Relaxed structures: MoGeSi

Films of MoGeSi with (110) faces were cut to different thicknesses. Each has the bulk's composition, and bare surfaces. The in-plane lattice was held at the bulk's, and all atoms relaxed.

The (110) surface of MoGeSi (I4mm), 4.6 Å film, relaxed in PBE (Quantum ESPRESSO):
6
Lattice="4.6563 0.0001 0 -2.3043 4.0185 0 0 0 15.318" pbc="T T F"
Ge 1.212 3.365 6.347
Si 1.14 0.654 6.593
Mo 3.504 2.009 6.627
Mo 4.656 0 8.691
Si -0.012 2.663 8.725
Ge 2.365 1.356 8.971
